Relaxed structures: Ga2Al6N7P

The amount of Zn in Ga2Al6N7P was varied, by putting it in place of one Ga atom (next to 1 N) in cells of 64 and 32 atoms. In each cell the atoms and the lattice relaxed.

Ga2Al6N7P (P3m1), relaxed in HISS:
{"group": "P3m1", "cell": {"a": 3.184, "c": 20.712}, "sites": [["Al", "1a", 0, 0, 0.3999], ["Al", "1a", 0, 0, 0.6348], ["Al", "1a", 0, 0, 0.8696], ["Al", "1c", "2/3", "1/3", 0.5173], ["Al", "1c", "2/3", "1/3", 0.7522], ["Al", "1c", "2/3", "1/3", 0.9871], ["Ga", "1a", 0, 0, 0.1079], ["Ga", "1c", "2/3", "1/3", 0.2306], ["N", "1a", 0, 0, 0.0131], ["N", "1a", 0, 0, 0.5435], ["N", "1a", 0, 0, 0.7783], ["N", "1c", "2/3", "1/3", 0.1367], ["N", "1c", "2/3", "1/3", 0.426], ["N", "1c", "2/3", "1/3", 0.6609], ["N", "1c", "2/3", "1/3", 0.8958], ["P", "1a", 0, 0, 0.2863]]}

Ga2Al6N7P (P3m1), relaxed in HSE06:
{"group": "P3m1", "cell": {"a": 3.194, "c": 20.879}, "sites": [["Al", "1a", 0, 0, 0.4012], ["Al", "1a", 0, 0, 0.6351], ["Al", "1a", 0, 0, 0.8691], ["Al", "1c", "2/3", "1/3", 0.5182], ["Al", "1c", "2/3", "1/3", 0.7521], ["Al", "1c", "2/3", "1/3", 0.9862], ["Ga", "1a", 0, 0, 0.1069], ["Ga", "1c", "2/3", "1/3", 0.2299], ["N", "1a", 0, 0, 0.0122], ["N", "1a", 0, 0, 0.544], ["N", "1a", 0, 0, 0.778], ["N", "1c", "2/3", "1/3", 0.1366], ["N", "1c", "2/3", "1/3", 0.4269], ["N", "1c", "2/3", "1/3", 0.661], ["N", "1c", "2/3", "1/3", 0.8951], ["P", "1a", 0, 0, 0.2875]]}

Zn substituting for Ga (next to 1 N) in Ga2Al6N7P (P3m1), 12.5% Zn, relaxed in r2SCAN:
{"group": "P3m1", "cell": {"a": 6.36, "c": 20.999}, "sites": [["Al", "1a", 0, 0, 0.5183], ["Al", "1a", 0, 0, 0.752], ["Al", "1a", 0, 0, 0.9867], ["Al", "1c", "2/3", "1/3", 0.4006], ["Al", "1c", "2/3", "1/3", 0.6351], ["Al", "1c", "2/3", "1/3", 0.8688], ["Al", "3d", 0.0001, 0.5, 0.7521], ["Al", "3d", 0.1665, 0.333, 0.4012], ["Al", "3d", 0.1665, 0.333, 0.8691], ["Al", "3d", 0.1667, 0.3335, 0.6351], ["Al", "3d", 0.5001, 0.0002, 0.518], ["Al", "3d", 0.5001, 0.0002, 0.986], ["Ga", "1c", "2/3", "1/3", 0.1078], ["Ga", "3d", 0.0067, 0.5034, 0.2307], ["Ga", "3d", 0.1671, 0.3342, 0.1061], ["N", "1a", 0, 0, 0.1313], ["N", "1a", 0, 0, 0.4278], ["N", "1a", 0, 0, 0.6613], ["N", "1a", 0, 0, 0.8957], ["N", "1c", "2/3", "1/3", 0.0131], ["N", "1c", "2/3", "1/3", 0.5444], ["N", "1c", "2/3", "1/3", 0.7782], ["N", "3d", 0, 0.5, 0.6614], ["N", "3d", 0.0012, 0.5006, 0.1377], ["N", "3d", 0.1666, 0.3332, 0.7784], ["N", "3d", 0.1668, 0.3336, 0.5444], ["N", "3d", 0.1675, 0.3349, 0.0119], ["N", "3d", 0.5002, 0.0004, 0.4271], ["N", "3d", 0.5002, 0.0005, 0.8953], ["P", "1c", "2/3", "1/3", 0.2864], ["P", "3d", 0.1601, 0.3201, 0.2887], ["Zn", "1a", 0, 0, 0.2232]]}

Zn substituting for Ga (next to 1 N) in Ga2Al6N7P (P3m1), 12.5% Zn, relaxed in PBEsol:
{"group": "P3m1", "cell": {"a": 6.36, "c": 21.038}, "sites": [["Al", "1a", 0, 0, 0.5186], ["Al", "1a", 0, 0, 0.7521], ["Al", "1a", 0, 0, 0.9866], ["Al", "1c", "2/3", "1/3", 0.4007], ["Al", "1c", "2/3", "1/3", 0.6352], ["Al", "1c", "2/3", "1/3", 0.8688], ["Al", "3d", 0.0001, 0.5, 0.7521], ["Al", "3d", 0.1664, 0.3328, 0.4016], ["Al", "3d", 0.1665, 0.333, 0.8691], ["Al", "3d", 0.1668, 0.3336, 0.6352], ["Al", "3d", 0.5001, 0.0002, 0.5182], ["Al", "3d", 0.5002, 0.0003, 0.9858], ["Ga", "1c", "2/3", "1/3", 0.1076], ["Ga", "3d", 0.008, 0.504, 0.2303], ["Ga", "3d", 0.1674, 0.3347, 0.1057], ["N", "1a", 0, 0, 0.131], ["N", "1a", 0, 0, 0.4281], ["N", "1a", 0, 0, 0.6613], ["N", "1a", 0, 0, 0.8957], ["N", "1c", "2/3", "1/3", 0.0131], ["N", "1c", "2/3", "1/3", 0.5445], ["N", "1c", "2/3", "1/3", 0.7782], ["N", "3d", 0, 0.5, 0.6614], ["N", "3d", 0.0011, 0.5006, 0.1375], ["N", "3d", 0.1666, 0.3332, 0.7784], ["N", "3d", 0.1668, 0.3337, 0.5445], ["N", "3d", 0.1675, 0.3349, 0.0118], ["N", "3d", 0.5001, 0.0003, 0.4272], ["N", "3d", 0.5002, 0.0005, 0.8952], ["P", "1c", "2/3", "1/3", 0.2868], ["P", "3d", 0.1584, 0.3168, 0.2891], ["Zn", "1a", 0, 0, 0.222]]}

Zn substituting for Ga (next to 1 N) in Ga2Al6N7P (P3m1), 12.5% Zn, relaxed in HISS:
{"group": "P3m1", "cell": {"a": 6.336, "c": 20.814}, "sites": [["Al", "1a", 0, 0, 0.5178], ["Al", "1a", 0, 0, 0.7521], ["Al", "1a", 0, 0, 0.9874], ["Al", "1c", "2/3", "1/3", 0.4004], ["Al", "1c", "2/3", "1/3", 0.635], ["Al", "1c", "2/3", "1/3", 0.869], ["Al", "3d", 0.0001, 0.5001, 0.7522], ["Al", "3d", 0.1665, 0.3329, 0.8695], ["Al", "3d", 0.1667, 0.3334, 0.635], ["Al", "3d", 0.1667, 0.3334, 0.4006], ["Al", "3d", 0.5001, 0.0001, 0.9864], ["Al", "3d", 0.5001, 0.0001, 0.5178], ["Ga", "1c", "2/3", "1/3", 0.1085], ["Ga", "3d", 0.0059, 0.503, 0.2312], ["Ga", "3d", 0.1671, 0.3343, 0.1065], ["N", "1a", 0, 0, 0.1302], ["N", "1a", 0, 0, 0.4271], ["N", "1a", 0, 0, 0.6613], ["N", "1a", 0, 0, 0.8961], ["N", "1c", "2/3", "1/3", 0.0138], ["N", "1c", "2/3", "1/3", 0.5442], ["N", "1c", "2/3", "1/3", 0.7783], ["N", "3d", 0.0001, 0.5, 0.6613], ["N", "3d", 0.0013, 0.5007, 0.1377], ["N", "3d", 0.1666, 0.3332, 0.7786], ["N", "3d", 0.1667, 0.3335, 0.5441], ["N", "3d", 0.1677, 0.3355, 0.0123], ["N", "3d", 0.5002, 0.0004, 0.4268], ["N", "3d", 0.5003, 0.0007, 0.8956], ["P", "1c", "2/3", "1/3", 0.2861], ["P", "3d", 0.1601, 0.3203, 0.2879], ["Zn", "1a", 0, 0, 0.2227]]}

Zn substituting for Ga (next to 1 N) in Ga2Al6N7P (P3m1), 12.5% Zn, relaxed in HSE06:
{"group": "P3m1", "cell": {"a": 6.36, "c": 20.949}, "sites": [["Al", "1a", 0, 0, 0.5183], ["Al", "1a", 0, 0, 0.7521], ["Al", "1a", 0, 0, 0.9868], ["Al", "1c", "2/3", "1/3", 0.4008], ["Al", "1c", "2/3", "1/3", 0.6352], ["Al", "1c", "2/3", "1/3", 0.8687], ["Al", "3d", 0.0001, 0.5001, 0.7521], ["Al", "3d", 0.1665, 0.333, 0.8692], ["Al", "3d", 0.1666, 0.3333, 0.4013], ["Al", "3d", 0.1667, 0.3335, 0.6351], ["Al", "3d", 0.5001, 0.0002, 0.9858], ["Al", "3d", 0.5001, 0.0002, 0.5181], ["Ga", "1c", "2/3", "1/3", 0.1081], ["Ga", "3d", 0.0072, 0.5036, 0.2311], ["Ga", "3d", 0.1673, 0.3346, 0.106], ["N", "1a", 0, 0, 0.1302], ["N", "1a", 0, 0, 0.4278], ["N", "1a", 0, 0, 0.6613], ["N", "1a", 0, 0, 0.8957], ["N", "1c", "2/3", "1/3", 0.0132], ["N", "1c", "2/3", "1/3", 0.5444], ["N", "1c", "2/3", "1/3", 0.7781], ["N", "3d", 0.0001, 0.5, 0.6614], ["N", "3d", 0.0014, 0.5007, 0.1376], ["N", "3d", 0.1666, 0.3332, 0.7784], ["N", "3d", 0.1668, 0.3336, 0.5444], ["N", "3d", 0.1677, 0.3353, 0.0117], ["N", "3d", 0.5002, 0.0005, 0.4272], ["N", "3d", 0.5003, 0.0006, 0.8952], ["P", "1c", "2/3", "1/3", 0.2865], ["P", "3d", 0.1594, 0.3189, 0.2889], ["Zn", "1a", 0, 0, 0.2223]]}

Zn substituting for Ga (next to 1 N) in Ga2Al6N7P (P3m1), 25% Zn, relaxed in r2SCAN:
32
Lattice="-3.1705 0 0 1.5853 2.7458 0 0 0 -42.1336" pbc="T T T"
Al -1.585 0.915 -41.778
N -1.585 0.915 -39.861
Al 0 0 -39.327
N 0 0 -37.41
Al -1.585 0.915 -36.876
N -1.585 0.915 -34.96
Al 0 0 -34.426
N 0 0 -32.509
Al -1.585 0.915 -31.975
N -1.585 0.915 -30.057
Al 0 0 -29.524
P 0 0 -27.144
Ga -1.585 0.915 -25.936
N -1.585 0.915 -23.995
Ga 0 0 -23.355
N 0 0 -21.389
Al -1.585 0.915 -20.82
N -1.585 0.915 -18.926
Al 0 0 -18.349
N 0 0 -16.456
Al -1.585 0.915 -15.88
N -1.585 0.915 -13.987
Al 0 0 -13.41
N 0 0 -11.517
Al -1.585 0.915 -10.941
N -1.585 0.915 -9.046
Al 0 0 -8.469
P 0 0 -6.108
Zn -1.585 0.915 -4.716
N -1.585 0.915 -2.764
Ga 0 0 -2.167
N 0 0 -0.171

Zn substituting for Ga (next to 1 N) in Ga2Al6N7P (P3m1), 25% Zn, relaxed in PBEsol:
32
Lattice="-3.1628 0 0 1.5814 2.7391 0 0 0 -42.3629" pbc="T T T"
Al -1.581 0.913 -42.028
N -1.581 0.913 -40.111
Al 0 0 -39.565
N 0 0 -37.65
Al -1.581 0.913 -37.104
N -1.581 0.913 -35.189
Al 0 0 -34.643
N 0 0 -32.727
Al -1.581 0.913 -32.181
N -1.581 0.913 -30.261
Al 0 0 -29.716
P 0 0 -27.325
Ga -1.581 0.913 -26.023
N -1.581 0.913 -24.079
Ga 0 0 -23.429
N 0 0 -21.462
Al -1.581 0.913 -20.89
N -1.581 0.913 -18.99
Al 0 0 -18.413
N 0 0 -16.514
Al -1.581 0.913 -15.938
N -1.581 0.913 -14.039
Al 0 0 -13.464
N 0 0 -11.564
Al -1.581 0.913 -10.989
N -1.581 0.913 -9.089
Al 0 0 -8.512
P 0 0 -6.146
Zn -1.581 0.913 -4.739
N -1.581 0.913 -2.8
Ga 0 0 -2.192
N 0 0 -0.203

Zn substituting for Ga (next to 1 N) in Ga2Al6N7P (P3m1), 25% Zn, relaxed in HISS:
32
Lattice="-3.1556 0 0 1.5778 2.7328 0 0 0 -41.8604" pbc="T T T"
Al -1.578 0.911 -41.491
N -1.578 0.911 -39.581
Al 0 0 -39.059
N 0 0 -37.151
Al -1.578 0.911 -36.629
N -1.578 0.911 -34.721
Al 0 0 -34.198
N 0 0 -32.29
Al -1.578 0.911 -31.768
N -1.578 0.911 -29.858
Al 0 0 -29.337
P 0 0 -26.963
Ga -1.578 0.911 -25.775
N -1.578 0.911 -23.844
Ga 0 0 -23.217
N 0 0 -21.27
Al -1.578 0.911 -20.7
N -1.578 0.911 -18.82
Al 0 0 -18.244
N 0 0 -16.365
Al -1.578 0.911 -15.789
N -1.578 0.911 -13.911
Al 0 0 -13.335
N 0 0 -11.456
Al -1.578 0.911 -10.88
N -1.578 0.911 -9
Al 0 0 -8.422
P 0 0 -6.074
Zn -1.578 0.911 -4.664
N -1.578 0.911 -2.716
Ga 0 0 -2.133
N 0 0 -0.149

Zn substituting for Ga (next to 1 N) in Ga2Al6N7P (P3m1), 25% Zn, relaxed in HSE06:
32
Lattice="-3.1681 0 0 1.584 2.7436 0 0 0 -42.1176" pbc="T T T"
Al -1.584 0.915 -41.745
N -1.584 0.915 -39.828
Al 0 0 -39.3
N 0 0 -37.385
Al -1.584 0.915 -36.857
N -1.584 0.915 -34.942
Al 0 0 -34.414
N 0 0 -32.498
Al -1.584 0.915 -31.971
N -1.584 0.915 -30.053
Al 0 0 -29.527
P 0 0 -27.144
Ga -1.584 0.915 -25.925
N -1.584 0.915 -23.985
Ga 0 0 -23.345
N 0 0 -21.382
Al -1.584 0.915 -20.811
N -1.584 0.915 -18.92
Al 0 0 -18.344
N 0 0 -16.455
Al -1.584 0.915 -15.879
N -1.584 0.915 -13.99
Al 0 0 -13.414
N 0 0 -11.525
Al -1.584 0.915 -10.949
N -1.584 0.915 -9.058
Al 0 0 -8.482
P 0 0 -6.124
Zn -1.584 0.915 -4.699
N -1.584 0.915 -2.741
Ga 0 0 -2.147
N 0 0 -0.15
